Relaxed structures: PtZn3

In PtZn3, one Pt atom in 8 was replaced by Mn, Co or Cu. All runs used one cell of 32 atoms, in which the atoms and the lattice relaxed.

PtZn3 (Pm-3m), relaxed in r2SCAN+rVV10:
{"group": "Pm-3m", "cell": {"a": 3.805}, "sites": [["Pt", "1a", 0, 0, 0], ["Zn", "3c", 0, 0.5, 0.5]]}

PtZn3 (Pm-3m), relaxed in HISS:
{"group": "Pm-3m", "cell": {"a": 3.837}, "sites": [["Pt", "1a", 0, 0, 0], ["Zn", "3c", 0, 0.5, 0.5]]}

PtZn3 (Pm-3m), relaxed in HSE06:
{"group": "Pm-3m", "cell": {"a": 3.853}, "sites": [["Pt", "1a", 0, 0, 0], ["Zn", "3c", 0, 0.5, 0.5]]}

Mn substituting for Pt in PtZn3 (Pm-3m), 1 in 8, spin-polarized, relaxed in r2SCAN:
{"group": "Pm-3m", "cell": {"a": 7.642}, "sites": [["Mn", "1a", 0, 0, 0], ["Pt", "1b", 0.5, 0.5, 0.5], ["Pt", "3c", 0, 0.5, 0.5], ["Pt", "3d", 0, 0, 0.5], ["Zn", "12i", 0, 0.25, 0.25], ["Zn", "12j", 0.2501, 0.2501, 0.5]]}

Mn substituting for Pt in PtZn3 (Pm-3m), 1 in 8, spin-polarized, relaxed in PBEsol:
{"group": "Pm-3m", "cell": {"a": 7.598}, "sites": [["Mn", "1a", 0, 0, 0], ["Pt", "1b", 0.5, 0.5, 0.5], ["Pt", "3c", 0, 0.5, 0.5], ["Pt", "3d", 0, 0, 0.5], ["Zn", "12i", 0, 0.2483, 0.2483], ["Zn", "12j", 0.25, 0.25, 0.5]]}

Mn substituting for Pt in PtZn3 (Pm-3m), 1 in 8, spin-polarized, relaxed in r2SCAN+rVV10:
{"group": "Pm-3m", "cell": {"a": 7.609}, "sites": [["Mn", "1a", 0, 0, 0], ["Pt", "1b", 0.5, 0.5, 0.5], ["Pt", "3c", 0, 0.5, 0.5], ["Pt", "3d", 0, 0, 0.5], ["Zn", "12i", 0, 0.2498, 0.2498], ["Zn", "12j", 0.2501, 0.2501, 0.5]]}

Mn substituting for Pt in PtZn3 (Pm-3m), 1 in 8, spin-polarized, relaxed in HISS:
{"group": "Pm-3m", "cell": {"a": 7.689}, "sites": [["Mn", "1a", 0, 0, 0], ["Pt", "1b", 0.5, 0.5, 0.5], ["Pt", "3c", 0, 0.5, 0.5], ["Pt", "3d", 0, 0, 0.5], ["Zn", "12i", 0, 0.2525, 0.2525], ["Zn", "12j", 0.2504, 0.2504, 0.5]]}

Mn substituting for Pt in PtZn3 (Pm-3m), 1 in 8, spin-polarized, relaxed in HSE06:
{"group": "Pm-3m", "cell": {"a": 7.718}, "sites": [["Mn", "1a", 0, 0, 0], ["Pt", "1b", 0.5, 0.5, 0.5], ["Pt", "3c", 0, 0.5, 0.5], ["Pt", "3d", 0, 0, 0.5], ["Zn", "12i", 0, 0.2519, 0.2519], ["Zn", "12j", 0.2503, 0.2503, 0.5]]}

Co substituting for Pt in PtZn3 (Pm-3m), 1 in 8, relaxed in r2SCAN:
{"group": "Pm-3m", "cell": {"a": 7.613}, "sites": [["Co", "1a", 0, 0, 0], ["Pt", "1b", 0.5, 0.5, 0.5], ["Pt", "3c", 0, 0.5, 0.5], ["Pt", "3d", 0, 0, 0.5], ["Zn", "12i", 0, 0.2446, 0.2446], ["Zn", "12j", 0.2493, 0.2493, 0.5]]}

Co substituting for Pt in PtZn3 (Pm-3m), 1 in 8, relaxed in PBEsol:
{"group": "Pm-3m", "cell": {"a": 7.58}, "sites": [["Co", "1a", 0, 0, 0], ["Pt", "1b", 0.5, 0.5, 0.5], ["Pt", "3c", 0, 0.5, 0.5], ["Pt", "3d", 0, 0, 0.5], ["Zn", "12i", 0, 0.2448, 0.2448], ["Zn", "12j", 0.2494, 0.2494, 0.5]]}

Co substituting for Pt in PtZn3 (Pm-3m), 1 in 8, relaxed in r2SCAN+rVV10:
{"group": "Pm-3m", "cell": {"a": 7.58}, "sites": [["Co", "1a", 0, 0, 0], ["Pt", "1b", 0.5, 0.5, 0.5], ["Pt", "3c", 0, 0.5, 0.5], ["Pt", "3d", 0, 0, 0.5], ["Zn", "12i", 0, 0.2447, 0.2447], ["Zn", "12j", 0.2493, 0.2493, 0.5]]}

Co substituting for Pt in PtZn3 (Pm-3m), 1 in 8, relaxed in HISS:
{"group": "Pm-3m", "cell": {"a": 7.643}, "sites": [["Co", "1a", 0, 0, 0], ["Pt", "1b", 0.5, 0.5, 0.5], ["Pt", "3c", 0, 0.5, 0.5], ["Pt", "3d", 0, 0, 0.5], ["Zn", "12i", 0, 0.2446, 0.2446], ["Zn", "12j", 0.2492, 0.2492, 0.5]]}

Co substituting for Pt in PtZn3 (Pm-3m), 1 in 8, relaxed in HSE06:
{"group": "Pm-3m", "cell": {"a": 7.677}, "sites": [["Co", "1a", 0, 0, 0], ["Pt", "1b", 0.5, 0.5, 0.5], ["Pt", "3c", 0, 0.5, 0.5], ["Pt", "3d", 0, 0, 0.5], ["Zn", "12i", 0, 0.2447, 0.2447], ["Zn", "12j", 0.2493, 0.2493, 0.5]]}

Cu substituting for Pt in PtZn3 (Pm-3m), 1 in 8, relaxed in r2SCAN:
{"group": "Pm-3m", "cell": {"a": 7.627}, "sites": [["Cu", "1a", 0, 0, 0], ["Pt", "1b", 0.5, 0.5, 0.5], ["Pt", "3c", 0, 0.5, 0.5], ["Pt", "3d", 0, 0, 0.5], ["Zn", "12i", 0, 0.248, 0.248], ["Zn", "12j", 0.2495, 0.2495, 0.5]]}

Cu substituting for Pt in PtZn3 (Pm-3m), 1 in 8, relaxed in PBEsol:
{"group": "Pm-3m", "cell": {"a": 7.593}, "sites": [["Cu", "1a", 0, 0, 0], ["Pt", "1b", 0.5, 0.5, 0.5], ["Pt", "3c", 0, 0.5, 0.5], ["Pt", "3d", 0, 0, 0.5], ["Zn", "12i", 0, 0.2479, 0.2479], ["Zn", "12j", 0.2495, 0.2495, 0.5]]}

Cu substituting for Pt in PtZn3 (Pm-3m), 1 in 8, relaxed in r2SCAN+rVV10:
{"group": "Pm-3m", "cell": {"a": 7.594}, "sites": [["Cu", "1a", 0, 0, 0], ["Pt", "1b", 0.5, 0.5, 0.5], ["Pt", "3c", 0, 0.5, 0.5], ["Pt", "3d", 0, 0, 0.5], ["Zn", "12i", 0, 0.2478, 0.2478], ["Zn", "12j", 0.2495, 0.2495, 0.5]]}

Cu substituting for Pt in PtZn3 (Pm-3m), 1 in 8, relaxed in HISS:
{"group": "Pm-3m", "cell": {"a": 7.664}, "sites": [["Cu", "1a", 0, 0, 0], ["Pt", "1b", 0.5, 0.5, 0.5], ["Pt", "3c", 0, 0.5, 0.5], ["Pt", "3d", 0, 0, 0.5], ["Zn", "12i", 0, 0.2495, 0.2495], ["Zn", "12j", 0.2497, 0.2497, 0.5]]}

Cu substituting for Pt in PtZn3 (Pm-3m), 1 in 8, relaxed in HSE06:
{"group": "Pm-3m", "cell": {"a": 7.696}, "sites": [["Cu", "1a", 0, 0, 0], ["Pt", "1b", 0.5, 0.5, 0.5], ["Pt", "3c", 0, 0.5, 0.5], ["Pt", "3d", 0, 0, 0.5], ["Zn", "12i", 0, 0.2493, 0.2493], ["Zn", "12j", 0.2497, 0.2497, 0.5]]}
